Relaxed structures: Ti4SnC2P

Films of Ti4SnC2P with (11-20) faces were cut to different thicknesses. Each has the bulk's composition, and bare surfaces. Indices refer to the conventional cell of the ordered crystal (P-6m2). The in-plane lattice was held at the bulk's, and all atoms relaxed.

Ti4SnC2P (P-6m2), relaxed in PBEsol:
{"group": "P-6m2", "cell": {"a": 3.142, "c": 12.533}, "sites": [["C", "2h", "1/3", "2/3", 0.2711], ["P", "1b", 0, 0, 0.5], ["Sn", "1e", "2/3", "1/3", 0], ["Ti", "2g", 0, 0, 0.184], ["Ti", "2i", "2/3", "1/3", 0.3642]]}

Ti4SnC2P (P-6m2), relaxed in r2SCAN+D3(BJ)-ATM:
{"group": "P-6m2", "cell": {"a": 3.166, "c": 12.534}, "sites": [["C", "2h", "1/3", "2/3", 0.2714], ["P", "1b", 0, 0, 0.5], ["Sn", "1e", "2/3", "1/3", 0], ["Ti", "2g", 0, 0, 0.1842], ["Ti", "2i", "2/3", "1/3", 0.3652]]}

The (11-20) surface of Ti4SnC2P (P-6m2), 4.7 Å film, relaxed in r2SCAN:
24
Lattice="12.5728 0 0 0 5.5041 0 0 0 16.1424" pbc="T T F"
P 6.286 1.219 6.126
Sn 0 2.457 6.511
Ti 4.571 2.866 6.589
Ti 8.002 2.866 6.589
C 3.465 4.606 6.626
C 9.107 4.606 6.626
Ti 2.382 0.767 6.653
Ti 10.19 0.767 6.653
Ti 4.698 0.065 8.071
Ti 7.875 0.065 8.071
C 3.499 1.846 8.071
C 9.074 1.846 8.071
Ti 2.332 3.681 8.071
P 6.286 3.727 8.071
Ti 10.241 3.681 8.071
Sn 0 5.326 8.071
Ti 2.382 0.767 9.489
Ti 10.19 0.767 9.489
C 3.465 4.606 9.517
C 9.107 4.606 9.517
Sn 0 2.457 9.631
Ti 4.571 2.866 9.553
Ti 8.002 2.866 9.553
P 6.286 1.219 10.017

The (11-20) surface of Ti4SnC2P (P-6m2), 4.7 Å film, relaxed in PBEsol:
24
Lattice="12.5329 0 0 0 5.4425 0 0 0 16.1424" pbc="T T F"
P 6.266 1.178 6.243
Sn 0 2.473 6.523
Ti 4.536 2.824 6.594
Ti 7.997 2.824 6.594
C 3.448 4.556 6.623
C 9.085 4.556 6.623
Ti 2.369 0.768 6.655
Ti 10.164 0.768 6.655
Ti 4.682 0.059 8.071
Ti 7.851 0.059 8.071
C 3.468 1.822 8.071
C 9.065 1.822 8.071
Ti 2.324 3.642 8.071
P 6.266 3.642 8.071
Ti 10.209 3.642 8.071
Sn 0 5.289 8.071
Ti 2.369 0.768 9.488
Ti 10.164 0.768 9.488
Ti 4.536 2.824 9.548
Ti 7.997 2.824 9.548
C 3.448 4.556 9.519
C 9.085 4.556 9.519
Sn 0 2.473 9.62
P 6.266 1.178 9.9

The (11-20) surface of Ti4SnC2P (P-6m2), 4.7 Å film, relaxed in r2SCAN+D3(BJ)-ATM:
24
Lattice="12.5338 0 0 0 5.4841 0 0 0 16.1424" pbc="T T F"
P 6.267 1.199 6.131
Sn 0 2.461 6.512
Ti 2.374 0.768 6.649
Ti 10.159 0.768 6.649
Ti 4.558 2.853 6.587
Ti 7.975 2.853 6.587
C 3.453 4.588 6.624
C 9.08 4.588 6.624
Ti 4.686 0.065 8.071
Ti 7.847 0.065 8.071
C 3.487 1.841 8.071
C 9.047 1.841 8.071
Ti 2.322 3.667 8.071
P 6.267 3.707 8.071
Ti 10.212 3.667 8.071
Sn 0 5.316 8.071
Ti 2.374 0.768 9.493
Ti 10.159 0.768 9.493
C 3.453 4.588 9.518
C 9.08 4.588 9.518
Sn 0 2.461 9.631
Ti 4.558 2.853 9.555
Ti 7.975 2.853 9.555
P 6.267 1.199 10.012

The (11-20) surface of Ti4SnC2P (P-6m2), 6.3 Å film, relaxed in r2SCAN:
32
Lattice="12.5728 0 0 0 5.5041 0 0 0 17.7136" pbc="T T F"
P 6.286 1.171 6.162
Ti 2.361 0.743 6.631
Ti 10.212 0.743 6.631
Sn 0 2.532 6.554
Ti 4.585 2.867 6.602
Ti 7.988 2.867 6.602
C 3.424 4.582 6.624
C 9.149 4.582 6.624
Sn 0 5.329 7.878
Ti 4.663 0.069 8.004
Ti 7.91 0.069 8.004
C 3.476 1.867 8.015
C 9.097 1.867 8.015
P 6.286 3.726 8.019
Ti 2.343 3.674 8.106
Ti 10.23 3.674 8.106
Ti 2.343 0.922 9.608
Ti 10.23 0.922 9.608
P 6.286 0.974 9.695
Ti 4.663 2.821 9.709
Ti 7.91 2.821 9.709
C 3.476 4.619 9.699
C 9.097 4.619 9.699
Sn 0 2.577 9.836
Ti 4.585 0.115 11.111
Ti 7.988 0.115 11.111
C 3.424 1.83 11.09
C 9.149 1.83 11.09
Ti 2.361 3.495 11.083
Ti 10.212 3.495 11.083
Sn 0 5.284 11.16
P 6.286 3.924 11.552

The (11-20) surface of Ti4SnC2P (P-6m2), 6.3 Å film, relaxed in PBEsol:
32
Lattice="12.5329 0 0 0 5.4425 0 0 0 17.7136" pbc="T T F"
P 6.266 1.136 6.281
Ti 2.357 0.756 6.637
Ti 10.176 0.756 6.637
Sn 0 2.532 6.577
Ti 4.555 2.826 6.616
Ti 7.978 2.826 6.616
C 3.401 4.529 6.633
C 9.132 4.529 6.633
Sn 0 5.293 7.9
Ti 4.634 0.057 8.022
Ti 7.899 0.057 8.022
C 3.453 1.843 8.034
C 9.08 1.843 8.034
P 6.266 3.663 8.03
Ti 2.327 3.633 8.109
Ti 10.206 3.633 8.109
Ti 2.327 0.911 9.605
Ti 10.206 0.911 9.605
P 6.266 0.942 9.683
Ti 4.634 2.778 9.691
Ti 7.899 2.778 9.691
C 3.453 4.565 9.679
C 9.08 4.565 9.679
Sn 0 2.572 9.814
Ti 4.555 0.105 11.098
Ti 7.978 0.105 11.098
C 3.401 1.808 11.08
C 9.132 1.808 11.08
Ti 2.357 3.477 11.076
Ti 10.176 3.477 11.076
Sn 0 5.253 11.137
P 6.266 3.857 11.433

The (11-20) surface of Ti4SnC2P (P-6m2), 6.3 Å film, relaxed in r2SCAN+D3(BJ)-ATM:
32
Lattice="12.5338 0 0 0 5.4841 0 0 0 17.7136" pbc="T T F"
P 6.267 1.156 6.173
Sn 0 2.533 6.542
Ti 2.349 0.747 6.627
Ti 10.185 0.747 6.627
Ti 4.568 2.854 6.602
Ti 7.965 2.854 6.602
C 3.41 4.565 6.625
C 9.124 4.565 6.625
Sn 0 5.321 7.885
Ti 4.646 0.066 8.006
Ti 7.887 0.066 8.006
C 3.461 1.859 8.018
C 9.073 1.859 8.018
P 6.267 3.707 8.02
Ti 2.329 3.66 8.105
Ti 10.205 3.66 8.105
Ti 2.329 0.918 9.609
Ti 10.205 0.918 9.609
P 6.267 0.965 9.693
Ti 4.646 2.808 9.708
Ti 7.887 2.808 9.708
C 3.461 4.601 9.696
C 9.073 4.601 9.696
Sn 0 2.579 9.829
Ti 4.568 0.111 11.111
Ti 7.965 0.111 11.111
C 3.41 1.822 11.088
C 9.124 1.822 11.088
Ti 2.349 3.489 11.087
Ti 10.185 3.489 11.087
Sn 0 5.275 11.171
P 6.267 3.898 11.54

The (11-20) surface of Ti4SnC2P (P-6m2), 7.9 Å film, relaxed in r2SCAN:
40
Lattice="12.5728 0 0 0 5.5041 0 0 0 19.2848" pbc="T T F"
P 6.286 1.195 6.124
Sn 0 2.53 6.342
Ti 2.347 0.766 6.597
Ti 10.226 0.766 6.597
Ti 4.567 2.848 6.614
Ti 8.006 2.848 6.614
C 3.425 4.588 6.636
C 9.147 4.588 6.636
Sn 0 5.411 7.886
Ti 4.64 0.043 8.025
Ti 7.933 0.043 8.025
C 3.427 1.838 8.026
C 9.146 1.838 8.026
P 6.286 3.709 8.032
Ti 2.299 3.679 8.061
Ti 10.274 3.679 8.061
Ti 2.326 0.897 9.642
Ti 10.247 0.897 9.642
P 6.286 0.967 9.642
Sn 0 2.668 9.642
Ti 4.566 2.765 9.642
Ti 8.007 2.765 9.642
C 3.426 4.604 9.642
C 9.146 4.604 9.642
Ti 2.299 3.679 11.223
Ti 10.274 3.679 11.223
Ti 4.64 0.043 11.26
Ti 7.933 0.043 11.26
C 3.427 1.838 11.258
C 9.146 1.838 11.258
P 6.286 3.709 11.253
Sn 0 5.411 11.399
C 3.425 4.588 12.649
C 9.147 4.588 12.649
Ti 2.347 0.766 12.687
Ti 10.226 0.766 12.687
Ti 4.567 2.848 12.671
Ti 8.006 2.848 12.671
Sn 0 2.53 12.942
P 6.286 1.195 13.161

The (11-20) surface of Ti4SnC2P (P-6m2), 7.9 Å film, relaxed in PBEsol:
40
Lattice="12.5329 0 0 0 5.4425 0 0 0 19.2848" pbc="T T F"
P 6.266 1.161 6.261
Sn 0 2.541 6.385
Ti 2.335 0.769 6.617
Ti 10.198 0.769 6.617
Ti 4.534 2.807 6.636
Ti 7.999 2.807 6.636
C 3.408 4.538 6.652
C 9.125 4.538 6.652
Sn 0 5.363 7.914
Ti 4.617 0.038 8.045
Ti 7.916 0.038 8.045
C 3.403 1.815 8.048
C 9.13 1.815 8.048
Ti 2.288 3.637 8.078
P 6.266 3.645 8.057
Ti 10.245 3.637 8.078
Ti 2.309 0.886 9.642
Ti 10.224 0.886 9.642
P 6.266 0.951 9.642
Sn 0 2.649 9.642
Ti 4.54 2.734 9.642
Ti 7.993 2.734 9.642
C 3.413 4.551 9.642
C 9.12 4.551 9.642
Ti 4.617 0.038 11.24
Ti 7.916 0.038 11.24
C 3.403 1.815 11.237
C 9.13 1.815 11.237
Ti 2.288 3.637 11.206
P 6.266 3.645 11.228
Ti 10.245 3.637 11.206
Sn 0 5.363 11.371
Ti 4.534 2.807 12.648
Ti 7.999 2.807 12.648
C 3.408 4.538 12.633
C 9.125 4.538 12.633
Ti 2.335 0.769 12.668
Ti 10.198 0.769 12.668
Sn 0 2.541 12.899
P 6.266 1.161 13.024

The (11-20) surface of Ti4SnC2P (P-6m2), 7.9 Å film, relaxed in r2SCAN+D3(BJ)-ATM:
40
Lattice="12.5338 0 0 0 5.4841 0 0 0 19.2848" pbc="T T F"
P 6.267 1.179 6.137
Sn 0 2.532 6.353
Ti 2.336 0.766 6.6
Ti 10.198 0.766 6.6
Ti 4.553 2.836 6.617
Ti 7.981 2.836 6.617
C 3.412 4.571 6.638
C 9.121 4.571 6.638
Sn 0 5.398 7.898
Ti 4.626 0.042 8.029
Ti 7.908 0.042 8.029
C 3.414 1.831 8.031
C 9.119 1.831 8.031
P 6.267 3.692 8.039
Ti 2.288 3.665 8.066
Ti 10.246 3.665 8.066
Ti 2.314 0.894 9.642
Ti 10.219 0.894 9.642
P 6.267 0.961 9.642
Sn 0 2.663 9.642
Ti 4.552 2.754 9.642
Ti 7.982 2.754 9.642
C 3.415 4.587 9.642
C 9.119 4.587 9.642
Ti 2.288 3.665 11.219
P 6.267 3.692 11.246
Ti 10.246 3.665 11.219
Ti 4.626 0.042 11.256
Ti 7.908 0.042 11.256
C 3.414 1.831 11.254
C 9.119 1.831 11.254
Sn 0 5.398 11.387
C 3.412 4.571 12.647
C 9.121 4.571 12.647
Ti 2.336 0.766 12.685
Ti 10.198 0.766 12.685
Ti 4.553 2.836 12.668
Ti 7.981 2.836 12.668
Sn 0 2.532 12.932
P 6.267 1.179 13.148
